Relaxed structures: Ag2Al

A uniaxial stress strained Ag2Al along [010]. Positive strain is tensile. Indices refer to the conventional cell of the ordered crystal (Cmmm). On the tetragonal axes of the simpler crystal in which Al and Ag aren't told apart, [010] is of the type <110>. The atoms and the rest of the lattice relaxed, so that the only stress is the imposed one.

Ag2Al (Cmmm), relaxed in r2SCAN (VASP):
{"group": "Cmmm", "cell": {"a": 4.188, "b": 12.477, "c": 3.779}, "sites": [["Ag", "2a", 0, 0, 0], ["Ag", "2c", 0, 0.5, 0.5], ["Ag", "4i", 0, 0.3278, 0], ["Al", "4j", 0, 0.1653, 0.5]]}

Ag2Al (Cmmm), relaxed in PBEsol (VASP):
{"group": "Cmmm", "cell": {"a": 4.149, "b": 12.377, "c": 3.761}, "sites": [["Ag", "2a", 0, 0, 0], ["Ag", "2c", 0, 0.5, 0.5], ["Ag", "4i", 0, 0.3278, 0], ["Al", "4j", 0, 0.1637, 0.5]]}

Ag2Al (Cmmm), -1% uniaxial strain along [010], relaxed in r2SCAN (VASP):
{"group": "Cmmm", "cell": {"a": 4.189, "b": 12.352, "c": 3.806}, "sites": [["Ag", "2a", 0, 0, 0], ["Ag", "2c", 0, 0.5, 0.5], ["Ag", "4i", 0, 0.3279, 0], ["Al", "4j", 0, 0.1653, 0.5]]}

Ag2Al (Cmmm), -1% uniaxial strain along [010], relaxed in PBEsol (VASP):
{"group": "Cmmm", "cell": {"a": 4.156, "b": 12.263, "c": 3.779}, "sites": [["Ag", "2a", 0, 0, 0], ["Ag", "2c", 0, 0.5, 0.5], ["Ag", "4i", 0, 0.3279, 0], ["Al", "4j", 0, 0.1637, 0.5]]}

Ag2Al (Cmmm), -0.5% uniaxial strain along [010], relaxed in r2SCAN (VASP):
{"group": "Cmmm", "cell": {"a": 4.189, "b": 12.415, "c": 3.791}, "sites": [["Ag", "2a", 0, 0, 0], ["Ag", "2c", 0, 0.5, 0.5], ["Ag", "4i", 0, 0.3279, 0], ["Al", "4j", 0, 0.1653, 0.5]]}

Ag2Al (Cmmm), -0.5% uniaxial strain along [010], relaxed in PBEsol (VASP):
{"group": "Cmmm", "cell": {"a": 4.155, "b": 12.325, "c": 3.766}, "sites": [["Ag", "2a", 0, 0, 0], ["Ag", "2c", 0, 0.5, 0.5], ["Ag", "4i", 0, 0.3278, 0], ["Al", "4j", 0, 0.1637, 0.5]]}

Ag2Al (Cmmm), +0.5% uniaxial strain along [010], relaxed in r2SCAN (VASP):
{"group": "Cmmm", "cell": {"a": 4.191, "b": 12.54, "c": 3.761}, "sites": [["Ag", "2a", 0, 0, 0], ["Ag", "2c", 0, 0.5, 0.5], ["Ag", "4i", 0, 0.3277, 0], ["Al", "4j", 0, 0.1654, 0.5]]}

Ag2Al (Cmmm), +0.5% uniaxial strain along [010], relaxed in PBEsol (VASP):
{"group": "Cmmm", "cell": {"a": 4.149, "b": 12.449, "c": 3.745}, "sites": [["Ag", "2a", 0, 0, 0], ["Ag", "2c", 0, 0.5, 0.5], ["Ag", "4i", 0, 0.3277, 0], ["Al", "4j", 0, 0.1636, 0.5]]}

Ag2Al (Cmmm), +1% uniaxial strain along [010], relaxed in r2SCAN (VASP):
{"group": "Cmmm", "cell": {"a": 4.216, "b": 12.602, "c": 3.72}, "sites": [["Ag", "2a", 0, 0, 0], ["Ag", "2c", 0, 0.5, 0.5], ["Ag", "4i", 0, 0.3274, 0], ["Al", "4j", 0, 0.1653, 0.5]]}

Ag2Al (Cmmm), +1% uniaxial strain along [010], relaxed in PBEsol (VASP):
{"group": "Cmmm", "cell": {"a": 4.163, "b": 12.511, "c": 3.715}, "sites": [["Ag", "2a", 0, 0, 0], ["Ag", "2c", 0, 0.5, 0.5], ["Ag", "4i", 0, 0.3274, 0], ["Al", "4j", 0, 0.1636, 0.5]]}

Ag2Al (Cmmm), +1% uniaxial strain along [010], other dimensions held, relaxed in r2SCAN (VASP):
{"group": "Cmmm", "cell": {"a": 4.188, "b": 12.602, "c": 3.779}, "sites": [["Ag", "2a", 0, 0, 0], ["Ag", "2c", 0, 0.5, 0.5], ["Ag", "4i", 0, 0.3278, 0], ["Al", "4j", 0, 0.1654, 0.5]]}

Ag2Al (Cmmm), +1% uniaxial strain along [010], other dimensions held, relaxed in PBEsol (VASP):
{"group": "Cmmm", "cell": {"a": 4.152, "b": 12.511, "c": 3.756}, "sites": [["Ag", "2a", 0, 0, 0], ["Ag", "2c", 0, 0.5, 0.5], ["Ag", "4i", 0, 0.3277, 0], ["Al", "4j", 0, 0.1636, 0.5]]}
